Relaxed structures: MgNi2In

In MgNi2In, one Mg atom in 8 was replaced by Sn or Pb. All runs used one cell of 32 atoms, in which the atoms and the lattice relaxed.

MgNi2In (Fm-3m), relaxed in r2SCAN (VASP):
{"group": "Fm-3m", "cell": {"a": 6.118}, "sites": [["In", "4b", 0, 0, 0.5], ["Mg", "4a", 0, 0, 0], ["Ni", "8c", 0.25, 0.25, 0.25]]}

Sn substituting for Mg in MgNi2In (Fm-3m), 1 in 8, relaxed in r2SCAN (VASP):
{"group": "Fm-3m", "cell": {"a": 12.276}, "sites": [["In", "8c", 0.25, 0.25, 0.25], ["In", "24e", 0, 0, 0.2556], ["Mg", "4b", 0, 0, 0.5], ["Mg", "24d", 0, 0.25, 0.25], ["Ni", "32f", 0.1229, 0.1229, 0.1229], ["Ni", "32f", 0.1258, 0.1258, 0.3742], ["Sn", "4a", 0, 0, 0]]}

Sn substituting for Mg in MgNi2In (Fm-3m), 1 in 8, relaxed in PBEsol (VASP):
{"group": "Fm-3m", "cell": {"a": 12.233}, "sites": [["In", "8c", 0.25, 0.25, 0.25], ["In", "24e", 0, 0, 0.2556], ["Mg", "4b", 0, 0, 0.5], ["Mg", "24d", 0, 0.25, 0.25], ["Ni", "32f", 0.1227, 0.1227, 0.1227], ["Ni", "32f", 0.1259, 0.1259, 0.3741], ["Sn", "4a", 0, 0, 0]]}

Pb substituting for Mg in MgNi2In (Fm-3m), 1 in 8, relaxed in r2SCAN (VASP):
{"group": "Fm-3m", "cell": {"a": 12.308}, "sites": [["In", "8c", 0.25, 0.25, 0.25], ["In", "24e", 0, 0, 0.2566], ["Mg", "4b", 0, 0, 0.5], ["Mg", "24d", 0, 0.25, 0.25], ["Ni", "32f", 0.1248, 0.1248, 0.1248], ["Ni", "32f", 0.1261, 0.1261, 0.3739], ["Pb", "4a", 0, 0, 0]]}

Pb substituting for Mg in MgNi2In (Fm-3m), 1 in 8, relaxed in PBEsol (VASP):
{"group": "Fm-3m", "cell": {"a": 12.265}, "sites": [["In", "8c", 0.25, 0.25, 0.25], ["In", "24e", 0, 0, 0.2565], ["Mg", "4b", 0, 0, 0.5], ["Mg", "24d", 0, 0.25, 0.25], ["Ni", "32f", 0.1246, 0.1246, 0.1246], ["Ni", "32f", 0.1261, 0.1261, 0.3739], ["Pb", "4a", 0, 0, 0]]}
